Relaxed structures: Mg2FeO4

One point defect at a time was put into Mg2FeO4: Mg vacancy; Fe-on-Mg antisite; O interstitial. The perfect cell has 28 atoms. Its lattice was held, and the atoms relaxed.

Mg2FeO4 (Fddd), spin-polarized, relaxed in r2SCAN:
{"group": "Fddd", "origin": 2, "cell": {"a": 8.311, "b": 8.311, "c": 8.333}, "sites": [["Fe", "8a", 0.125, 0.125, 0.125], ["Mg", "16d", 0, 0, 0.5], ["O", "32h", 0.0014, 0.0013, 0.7477]]}

Mg2FeO4 (started in Fddd), spin-polarized, relaxed in PBEsol (doubtful: it relaxed to a cell whose proportions differ from the given one's by over 8%):
{"group": "I4_1/amd", "origin": 2, "cell": {"a": 5.875, "c": 8.315}, "sites": [["Fe", "4b", 0, 0.25, 0.375], ["Mg", "8c", 0, 0, 0], ["O", "16h", 0, 0.0018, 0.7511]]}

A neutral Mg vacancy in Mg2FeO4 (Fddd), 28-atom cell, spin-polarized, relaxed in r2SCAN:
27
Lattice="-4.1555 -4.1663 0 -4.1555 4.1663 0 0 0 -8.311" pbc="T T T"
Fe -0.063 -0.062 -8.283
Mg -5.194 -1.042 -7.272
O -3.145 -0.989 -7.281
O -5.146 1.01 -7.28
Mg -3.117 1.042 -7.272
O -1.087 1.073 -7.265
O -3.088 3.072 -7.264
Fe -6.17 2.145 -6.262
O -7.203 1.105 -5.357
Mg -5.089 -3.07 -5.163
O -5.196 -1.049 -5.157
Mg -7.216 -0.938 -5.164
O -0.927 -0.926 -5.123
O -3.069 1.092 -5.132
Fe -4.12 0.037 -4.206
O -3.159 -0.918 -3.232
O -5.069 1.005 -3.232
Mg -1.039 -1.042 -3.117
O -1.165 1.078 -3.001
O -3.074 3.001 -3.001
Fe -2.113 2.046 -2.028
Mg -3.173 -1.145 -1.069
O -5.193 -1.034 -1.076
Mg -5.3 0.986 -1.07
O -3.164 0.991 -1.101
O -5.307 3.01 -1.11
O -3.186 -3.188 -0.876

A neutral Mg vacancy in Mg2FeO4 (Fddd), 28-atom cell, spin-polarized, relaxed in PBEsol (doubtful: it relaxed to a cell whose proportions differ from the given one's by over 8%):
27
Lattice="-4.1544 -4.1575 0 -4.1544 4.1575 0 0 0 -8.3088" pbc="T T T"
Fe -0.063 -0.062 -8.278
Mg -5.193 -1.039 -7.27
O -3.137 -0.998 -7.287
O -5.153 1.017 -7.287
Mg -3.116 1.039 -7.27
O -1.079 1.062 -7.253
O -3.094 3.077 -7.253
Fe -2.014 -2.016 -6.262
O -7.199 1.108 -5.343
Mg -5.086 -3.064 -5.157
O -5.181 -1.029 -5.163
Mg -7.216 -0.932 -5.157
O -0.944 -0.944 -5.133
O -3.075 1.082 -5.145
Fe -4.118 0.036 -4.192
O -3.153 -0.915 -3.206
O -5.066 1.004 -3.206
Mg -1.039 -1.039 -3.116
O -1.166 1.074 -3.026
O -3.078 2.994 -3.026
Fe -2.114 2.042 -2.04
Mg -3.17 -1.146 -1.074
O -5.205 -1.05 -1.068
Mg -5.3 0.985 -1.075
O -3.156 0.997 -1.086
O -5.287 3.022 -1.099
O -3.186 -3.187 -0.888

A neutral Fe-on-Mg antisite in Mg2FeO4 (Fddd), 28-atom cell, spin-polarized, relaxed in r2SCAN:
28
Lattice="-4.1555 -4.1663 0 -4.1555 4.1663 0 0 0 -8.311" pbc="T T T"
O -7.26 -1.052 -7.25
Mg -5.194 -1.042 -7.272
O -3.129 -1.031 -7.294
O -5.19 1.024 -7.294
Mg -3.117 1.042 -7.272
O -5.199 -3.107 -7.25
Fe -2.04 -2.046 -6.232
O -5.253 -1.102 -5.24
Mg -1.05 1.032 -5.208
O -3.091 1.071 -5.155
Mg -3.128 3.114 -5.208
O -1.005 -1.002 -5.132
O -7.282 1.029 -4.987
Fe -4.198 -0.044 -4.2
O -5.006 -3.14 -3.133
Fe -3.117 -3.125 -3.117
O -3.103 -1.233 -3.1
Mg -1.039 -1.042 -3.117
O -7.286 -0.85 -3.133
O -5.383 1.057 -3.1
Fe -6.191 -2.039 -2.033
O -3.106 -3.112 -1.246
O -3.142 1.013 -1.078
O -5.228 3.085 -1.101
O -5.136 -0.981 -0.994
Mg -3.105 -1.031 -1.025
Mg -5.183 1.052 -1.025
Fe -0.038 -0.038 -0.001

A neutral Fe-on-Mg antisite in Mg2FeO4 (Fddd), 28-atom cell, spin-polarized, relaxed in PBEsol (doubtful: it relaxed to a cell whose proportions differ from the given one's by over 8%):
28
Lattice="-4.1544 -4.1575 0 -4.1544 4.1575 0 0 0 -8.3088" pbc="T T T"
O -5.187 -3.112 -7.253
O -7.266 -1.035 -7.253
Mg -5.193 -1.039 -7.27
O -3.12 -1.043 -7.288
O -5.199 1.033 -7.288
Mg -3.116 1.039 -7.27
Fe -2.053 -2.054 -6.219
O -5.238 -1.085 -5.228
O -1.018 -1.017 -5.153
Mg -1.038 1.036 -5.189
O -3.091 1.065 -5.154
Mg -3.12 3.119 -5.189
O -7.27 1.039 -5.011
Fe -4.192 -0.037 -4.184
O -5.017 -3.129 -3.12
Fe -3.116 -3.118 -3.116
O -3.105 -1.216 -3.112
Mg -1.039 -1.039 -3.116
O -7.28 -0.862 -3.12
O -5.369 1.05 -3.112
Fe -6.194 -2.041 -2.047
O -3.116 -3.118 -1.221
O -3.141 1.013 -1.077
O -5.214 3.096 -1.079
O -5.148 -0.994 -1.003
Mg -3.111 -1.04 -1.042
Mg -5.194 1.043 -1.042
Fe -0.024 -0.024 -0.013

A neutral O interstitial in Mg2FeO4 (Fddd), 28-atom cell, spin-polarized, relaxed in r2SCAN:
29
Lattice="-4.1555 -4.1663 0 -4.1555 4.1663 0 0 0 -8.311" pbc="T T T"
O -3.765 2.998 -7.879
O -5.236 -3.058 -7.274
O -3.083 -1.047 -7.297
O -5.165 0.972 -7.254
Mg -5.045 -1.054 -7.205
Mg -3.116 0.939 -7.206
O -6.998 -1.019 -6.94
Fe -6.223 2.033 -6.204
O -7.303 0.984 -5.152
O -3.097 1.042 -5.17
Mg -1.034 1.001 -5.176
O -5.155 3.13 -5.187
O -5.194 -1.108 -5.141
Mg -3.105 3.073 -4.982
Fe -4.207 0.004 -4.13
Mg -1.14 -1.06 -3.177
Mg -3.184 -3.123 -3.115
O -3.196 -1.076 -3.138
O -1.087 1.014 -3.083
O -5.28 1.053 -3.082
O -3.246 3.178 -3.036
Fe -2.161 2.098 -2.041
O -1.279 -1.075 -1.188
O -3.211 -3.036 -1.051
Mg -3.26 -1.015 -1.078
O -5.267 -1.004 -0.954
Mg -5.279 1.045 -1
O -3.187 0.997 -0.979
Fe -0.401 0.227 -0.35

A neutral O interstitial in Mg2FeO4 (Fddd), 28-atom cell, spin-polarized, relaxed in PBEsol (doubtful: it relaxed to a cell whose proportions differ from the given one's by over 8%):
29
Lattice="-4.1544 -4.1575 0 -4.1544 4.1575 0 0 0 -8.3088" pbc="T T T"
O -3.792 2.988 -7.895
O -5.216 -3.052 -7.272
O -3.073 -1.046 -7.289
Mg -5.052 -1.044 -7.198
O -5.175 0.98 -7.244
Mg -3.11 0.957 -7.205
O -7.013 -1.039 -6.944
Fe -6.223 2.032 -6.201
O -7.29 0.994 -5.151
O -3.098 1.019 -5.16
Mg -1.027 1.004 -5.179
O -5.154 3.118 -5.195
O -5.2 -1.096 -5.146
Mg -3.095 3.063 -4.985
Fe -4.206 0.007 -4.128
Mg -1.14 -1.06 -3.183
Mg -3.182 -3.118 -3.108
O -3.19 -1.067 -3.133
O -5.275 1.037 -3.08
O -1.087 1.018 -3.092
O -3.232 3.153 -3.024
Fe -2.146 2.079 -2.032
O -1.277 -1.062 -1.193
Mg -3.264 -1.009 -1.083
O -3.216 -3.026 -1.044
O -5.277 -1 -0.956
Mg -5.281 1.048 -0.994
O -3.184 1.001 -0.983
Fe -0.4 0.217 -0.343
